Crystal record: Rh3Li2 (R-3m)

This crystal was built from Rh3Pd2 (R-3m) by replacing Pd by Ni, then replacing Ni by Li.

Method
r2SCAN: meta-GGA DFT (VASP), gave the structure
MACE-MPA-0: machine-learned potential, relaxed for itself
optB86b-vdW: plane-wave DFT (VASP), at the r2SCAN geometry
optPBE-vdW: plane-wave DFT (VASP), relaxed for itself

Computing times, on virtual CPUs of a shared Intel Xeon server
Method | k-points | One run
r2SCAN (VASP) | 16×16×16 | not given
optB86b-vdW (VASP) | 16×16×16 | not given
optPBE-vdW (VASP) | 16×16×16 | not given
MACE-MPA-0 | n/a | under 1 s on 1 CPU
PBEsol+DMFT (w2dynamics) | 14×14×14 | 11 min on 8 CPUs
One run is the wall time to compute the 5-atom cell from scratch, at fixed geometry with those k-points, plus any analysis of its bands, orbitals and charges, which differs between methods. DMFT's k-points and times are for primitive cells, which can have fewer atoms, and one run covers its bands and all the iterations of its loop.

optPBE-vdW is a nonlocal van der Waals functional whose exchange was fitted to molecular dimers. The density of states is a broadened average over interpolated bands, and can be 20% or more from the value at the Fermi level itself.

Structure
data_Rh3Li2
_symmetry_space_group_name_H-M 'R-3m'
_symmetry_Int_Tables_number 166
_cell_length_a 2.697
_cell_length_b 2.697
_cell_length_c 33.887
_cell_angle_alpha 90
_cell_angle_beta 90
_cell_angle_gamma 120
loop_
_atom_site_label
_atom_site_fract_x
_atom_site_fract_y
_atom_site_fract_z
Rh1 0 0 0
Rh2 0 0 0.3979
Li1 0 0 0.207

Stability
At 0 K, MACE-MPA-0 finds no imaginary vibration in a supercell of 80 atoms.

Properties
Formation energy (eV/atom): r2SCAN gives −0.032, MACE-MPA-0 gives −0.006, optPBE-vdW gives −0.042
Volume per atom (Å³): r2SCAN gives 14.23, MACE-MPA-0 gives 14.57, optPBE-vdW gives 14.53
Bulk modulus (GPa): MACE-MPA-0 gives 93
Density of states at E_F (states/eV per atom): r2SCAN gives 0.88, optB86b-vdW gives 0.96, optPBE-vdW gives 0.99

It has no band gap in r2SCAN, and the states at the Fermi level are mainly Rh d. Dynamical mean-field theory (PBEsol+DMFT in w2dynamics; U = 4.5 eV and J = 0.67 eV on Rh d) describes the paramagnet at 600 K. Such results depend on U and J. The paramagnet is a Fermi liquid. It has a mass enhancement of 1.2 and no large unscreened d moment.